Relaxed structures: BiInSb4Te9

Sheets with different numbers of (001) layers were taken from layered BiInSb4Te9, stacked as in the bulk. Indices refer to the conventional cell of the ordered crystal (Cm). Each sheet stands free in vacuum, and its atoms and in-plane lattice relaxed.

A sheet of BiInSb4Te9 (Cm), 1 layer, relaxed in PBE+D3(BJ) (VASP):
15
Lattice="11.2319 0.0007 0 -0.8063 4.1781 0 0 0 20.4367" pbc="T T F"
Te 9.702 1.872 6.478
Te 5.521 3.232 6.505
Te 2.391 0.461 6.559
Bi 8.019 3.714 8.224
Sb 4.786 0.924 8.261
Sb 0.801 2.321 8.283
Te 0.01 0.002 10.236
Te 7.15 1.38 10.319
Te 3.25 2.794 10.258
Sb 2.432 0.469 12.227
Sb 9.638 1.86 12.216
In 5.611 3.25 12.246
Te 4.833 0.933 13.845
Te 0.814 2.324 13.93
Te 8.021 3.715 13.879

A sheet of BiInSb4Te9 (Cm), 2 layers, relaxed in PBE+D3(BJ) (VASP):
30
Lattice="11.2698 0.0009 0 -0.8089 4.1918 0 0 0 30.3758" pbc="T T F"
Te 9.741 1.88 6.447
Te 2.404 0.464 6.54
Te 5.529 3.241 6.485
Sb 4.805 0.927 8.239
Sb 0.805 2.329 8.249
Bi 8.05 3.727 8.182
Te 0.005 0.001 10.206
Te 3.244 2.8 10.23
Te 7.186 1.387 10.269
Sb 2.432 0.469 12.199
Sb 9.667 1.866 12.173
In 5.623 3.259 12.172
Te 4.857 0.937 13.792
Te 8.024 3.722 13.826
Te 0.811 2.33 13.914
Te 7.245 1.398 16.536
Te 3.3 2.811 16.458
Te 10.407 4.182 16.489
Bi 2.442 0.471 18.221
Sb 9.648 1.862 18.24
Sb 5.655 3.265 18.271
Te 4.868 0.939 20.214
Te 8.111 3.739 20.218
Te 0.75 2.319 20.3
In 0.034 0.007 22.218
Sb 7.293 1.407 22.195
Sb 3.25 2.801 22.188
Te 9.702 1.872 23.804
Te 2.45 0.473 23.852
Te 5.674 3.269 23.888
